Crystal record: HfRuFeGe (F-43m)

HfRuFeGe was modelled from TiRuFeGe (F-43m) by replacing Ti by Hf.

Structure relaxed by r2SCAN in the program VASP. Also run on that structure: the hybrid HSE06 (VASP). Relaxed separately: PBEsol (GPAW).

Computing times, on virtual CPUs of a shared Intel Xeon server
Method | k-points | One run
r2SCAN (VASP) | 11×11×11 | not given
PBEsol (GPAW) | 11×11×11 | 52 s on 2 CPUs
SCAN+rVV10 (VASP) | 11×11×11 | not given
r2SCAN+rVV10 (VASP) | 11×11×11 | not given
HSE06 (VASP) | 6×6×6 | not given
RPA@r2SCAN (VASP) | n/a | not given
One run is the wall time to compute the 4-atom cell from scratch, at fixed geometry with those k-points, plus any analysis of its bands, orbitals and charges, which differs between methods. The RPA's time for a cell covers about twenty starts of its program, on the primitive cell and several k-meshes, which count as one run.

The properties listed below are for a state with no moment on Fe. Optical values are for the mean permittivity over polarisations, from direct transitions, broadened by 0.1 eV or more, and lack excitons, local fields and phonons. They have a k-mesh of their own (22×22×22), which can leave them a few per cent off. The onset of absorption is not the band gap. In tests on known crystals, it was typically 23% too low in PBEsol and 8% too low in r2SCAN.

data_HfRuFeGe
_symmetry_space_group_name_H-M 'F-43m'
_symmetry_Int_Tables_number 216
_cell_length_a 6.088
_cell_length_b 6.088
_cell_length_c 6.088
_cell_angle_alpha 90
_cell_angle_beta 90
_cell_angle_gamma 90
loop_
_atom_site_label
_atom_site_fract_x
_atom_site_fract_y
_atom_site_fract_z
Hf1 0 0 0
Fe1 0.25 0.25 0.25
Ge1 0 0 0.5
Ru1 0.25 0.25 0.75

At 0 K, PBEsol finds no imaginary vibration at the zone centre. The RPA's numerical error is about 5 meV per atom in a crystal with a clear gap and 15 in one without, or at times three times that, so it doesn't resolve smaller differences. Its formation energies count from magnetic elements whose own energies can be 0.1 to 0.2 eV per atom off. In RPA@r2SCAN (VASP), at the r2SCAN geometry, this crystal's formation energy from the elements is −0.478 eV/atom.

Band gap (eV): r2SCAN gives 0.29, HSE06 gives 1.28, PBEsol gives 0.00
Formation energy (eV/atom): r2SCAN gives −0.420, PBEsol gives −0.508
Volume per atom (Å³): r2SCAN gives 14.11, PBEsol gives 14.01
Onset of strong absorption (10 per μm), in eV: r2SCAN gives 1.18
Reflectance at 589 nm (%): r2SCAN gives 53.8, PBEsol gives 52.0
Refractive index at 589 nm: r2SCAN gives 5.41, PBEsol gives 4.35

In VASP, PBEsol gives a refractive index at 589 nm of 4.71 (while in GPAW it gives 4.35).